Magnetic moments of Mn2P3O10 (P21/m)

The starting structure is Materials Project mp-26978.

Method
VASP relaxed the atoms and the lattice in PBE+U, with PBE PAW potentials (O, P, Mn_pv), a 520 eV cutoff, Gaussian smearing of 0.05 eV, U = 3.9 eV on Mn d and 5×3×3 k-points along the computed cell's own vectors. r2SCAN was run once at that geometry, with no U, from the same starting spins. The spins are collinear and spin–orbit coupling is left out, so no moment has an orbital part. An atom's moment is the part within a sphere round it, so the atoms' moments needn't add up to the cell's. In a test, such moments on V to Ni lay typically 0.2 to 0.4 μB from measured ordered moments. In a test, a search of spin orders like the one below ended with antiparallel spins for three in four known antiferromagnets, and with parallel ones for seven in eight ferromagnets.

Computing times, on virtual CPUs of a shared Intel Xeon server
Method | k-points | Work | Runs | Total CPU time
PBE+U (VASP) | 5×3×3 | 1 cell of 30 atoms, relaxed | 5 | 3.2 h
r2SCAN (VASP) | 5×3×3 | 1 cell of 30 atoms, fixed geometry | 1 | 76 min
A total includes any relaxation, mostly from another method's geometry, and further runs for band edges, spin states, other properties or references, whose cells and meshes can differ.

A machine-learned potential finds that the relaxed structure, once disturbed, distorts and gains about 8 meV per atom or more. The PBE+U formation energy is against the pure elements, each relaxed by the same method but with no U on Mn. It includes the fitted corrections of Wang et al. (2021) that the Materials Project uses: −0.687 eV for each O and −1.668 eV for each Mn. In a test on known compounds, such values lay typically 0.05 eV per atom from measured enthalpies, and over 0.18 in one case of ten. It doesn't show whether the crystal is stable against other compounds.

Structure
The crystal is monoclinic (P21/m). Its 30-atom cell in POSCAR format:
Mn2P3O10
1.0
4.7716 0 -0.0149
0 8.6526 0
-1.5485 0 8.9918
O P Mn
20 6 4
Direct
0.17 0.8979 0.8
0.2353 0.1016 0.4796
0.2957 0.75 0.4551
0.4599 0.25 0.0215
0.83 0.3979 0.2
0.3408 0.8987 0.1789
0.4192 0.25 0.2803
0.5808 0.75 0.7197
0.3408 0.6013 0.1789
0.8067 0.75 0.2362
0.1933 0.25 0.7638
0.2353 0.3984 0.4796
0.7647 0.8984 0.5204
0.7043 0.25 0.5449
0.6592 0.3987 0.8211
0.83 0.1021 0.2
0.6592 0.1013 0.8211
0.5401 0.75 0.9785
0.7647 0.6016 0.5204
0.17 0.6021 0.8
0.6642 0.25 0.1788
0.3358 0.75 0.8212
0.6004 0.75 0.5462
0.3996 0.25 0.4538
0.5125 0.25 0.8506
0.4875 0.75 0.1494
0.9477 0.439 0.6754
0.0523 0.939 0.3246
0.0523 0.561 0.3246
0.9477 0.061 0.6754

Spin moments in μB, in the same order of atoms:
PBE+U: 0.00 −0.02 −0.02 0.00 0.00 −0.01 0.00 0.00 −0.01 −0.09 −0.09 −0.02 −0.02 −0.02 −0.01 0.00 −0.01 0.00 −0.02 0.00 0.01 0.01 0.02 0.02 0.02 0.02 4.38 4.38 4.38 4.38
r2SCAN: 0.02 0.01 0.00 0.01 0.02 0.02 0.01 0.01 0.02 −0.04 −0.04 0.01 0.01 0.00 0.02 0.02 0.02 0.01 0.01 0.02 0.01 0.01 0.02 0.02 0.02 0.02 4.24 4.24 4.24 4.24

Results
Net spin moment of the 30-atom cell: PBE+U gives 18.00 μB, r2SCAN gives 18.00 μB
Formation energy: PBE+U gives −2.515 eV/atom
Volume: PBE+U gives 12.37 Å³ per atom

In PBE+U the state given has parallel spins, and a gap at the computed k-points. Its spins started with sizes of 5 μB on Mn. The crystal was first relaxed from a start with parallel spins, and two other patterns of signs were then tried at that geometry. The first state is the one given. The nearest other had antiparallel spins that cancel, and lay 9 meV per atom of Mn above it. So small a difference leaves the true order open. The relaxation kept the symmetry of the atoms and their starting spins. Any distortions of under 0.02 Å were then averaged out.